Relaxed structures: Co5GaAl4

Films of Co5GaAl4 with (110) faces were cut to different thicknesses. Each has the bulk's composition, and bare surfaces. The in-plane lattice was held at the bulk's, and all atoms relaxed.

The (110) surface of Co5GaAl4 (P4/mmm), 4.0 Å film, spin-polarized, relaxed in r2SCAN:
20
Lattice="14.1263 0 0 0 4.0001 0 0 0 14.9995" pbc="T T F"
Ga 7.063 0 6.011
Al 4.408 0 6.295
Al 9.718 0 6.295
Al 1.42 0 6.426
Al 12.706 0 6.426
Co 0 2 6.552
Co 2.959 2 6.624
Co 11.167 2 6.624
Co 5.803 2 6.658
Co 8.324 2 6.658
Co 5.803 0 8.341
Co 8.324 0 8.341
Co 0 0 8.448
Co 2.959 0 8.375
Co 11.167 0 8.375
Al 1.42 2 8.573
Al 12.706 2 8.573
Al 4.408 2 8.705
Al 9.718 2 8.705
Ga 7.063 2 8.988

The (110) surface of Co5GaAl4 (P4/mmm), 4.0 Å film, spin-polarized, relaxed in PBEsol:
20
Lattice="14.1121 0 0 0 3.999 0 0 0 14.9995" pbc="T T F"
Ga 7.056 0 6.176
Al 1.428 0 6.313
Al 4.269 0 6.296
Al 9.844 0 6.296
Al 12.684 0 6.313
Co 0 2 6.691
Co 2.857 2 6.69
Co 5.702 2 6.709
Co 8.41 2 6.709
Co 11.255 2 6.69
Co 0 0 8.308
Co 2.857 0 8.31
Co 5.702 0 8.29
Co 8.41 0 8.29
Co 11.255 0 8.31
Al 1.428 2 8.686
Al 4.269 2 8.704
Al 9.844 2 8.704
Al 12.684 2 8.686
Ga 7.056 2 8.824

The (110) surface of Co5GaAl4 (P4/mmm), 6.0 Å film, relaxed in r2SCAN:
30
Lattice="14.1263 0 0 0 4.0001 0 0 0 16.999" pbc="T T F"
Ga 7.063 0 6.294
Al 1.423 0 6.444
Al 4.257 0 6.443
Al 9.869 0 6.443
Al 12.703 0 6.444
Co 0 2 6.582
Co 2.837 2 6.58
Co 5.68 2 6.584
Co 8.447 2 6.584
Co 11.29 2 6.58
Co 0 0 8.499
Co 2.829 0 8.499
Co 5.665 0 8.499
Co 8.462 0 8.499
Co 11.297 0 8.499
Al 1.419 2 8.499
Al 4.245 2 8.499
Ga 7.063 2 8.499
Al 9.882 2 8.499
Al 12.707 2 8.499
Co 0 2 10.417
Co 2.837 2 10.419
Co 5.68 2 10.415
Co 8.447 2 10.415
Co 11.29 2 10.419
Al 1.423 0 10.555
Al 4.257 0 10.556
Al 9.869 0 10.556
Al 12.703 0 10.555
Ga 7.063 0 10.705

The (110) surface of Co5GaAl4 (P4/mmm), 6.0 Å film, relaxed in PBEsol:
30
Lattice="14.1121 0 0 0 3.999 0 0 0 16.999" pbc="T T F"
Ga 7.056 0 6.301
Al 1.419 0 6.433
Al 4.252 0 6.434
Al 9.86 0 6.434
Al 12.693 0 6.433
Co 0 2 6.585
Co 2.834 2 6.582
Co 5.674 2 6.585
Co 8.438 2 6.585
Co 11.278 2 6.582
Co 0 0 8.499
Co 2.827 0 8.499
Co 5.662 0 8.499
Co 8.45 0 8.499
Co 11.285 0 8.499
Al 1.417 2 8.499
Al 4.242 2 8.499
Ga 7.056 2 8.499
Al 9.87 2 8.499
Al 12.695 2 8.499
Co 0 2 10.414
Co 2.834 2 10.417
Co 5.674 2 10.414
Co 8.438 2 10.414
Co 11.278 2 10.417
Al 1.419 0 10.566
Al 4.252 0 10.565
Al 9.86 0 10.565
Al 12.693 0 10.566
Ga 7.056 0 10.698

The (110) surface of Co5GaAl4 (P4/mmm), 8.0 Å film, relaxed in r2SCAN:
40
Lattice="14.1263 0 0 0 4.0001 0 0 0 18.9985" pbc="T T F"
Ga 7.063 0 6.267
Al 1.422 0 6.434
Al 4.257 0 6.426
Al 9.869 0 6.426
Al 12.704 0 6.434
Co 0 2 6.582
Co 2.836 2 6.579
Co 5.682 2 6.588
Co 8.445 2 6.588
Co 11.29 2 6.579
Co 0 0 8.516
Co 2.827 0 8.516
Co 5.652 0 8.513
Co 8.474 0 8.513
Co 11.299 0 8.516
Al 1.416 2 8.495
Al 4.239 2 8.496
Ga 7.063 2 8.502
Al 9.887 2 8.496
Al 12.71 2 8.495
Al 1.416 0 10.503
Al 4.239 0 10.503
Ga 7.063 0 10.497
Al 9.887 0 10.503
Al 12.71 0 10.503
Co 0 2 10.482
Co 2.827 2 10.482
Co 5.652 2 10.486
Co 8.474 2 10.486
Co 11.299 2 10.482
Co 0 0 12.417
Co 2.836 0 12.419
Co 5.682 0 12.411
Co 8.445 0 12.411
Co 11.29 0 12.419
Al 1.422 2 12.564
Al 4.257 2 12.573
Al 9.869 2 12.573
Al 12.704 2 12.564
Ga 7.063 2 12.732
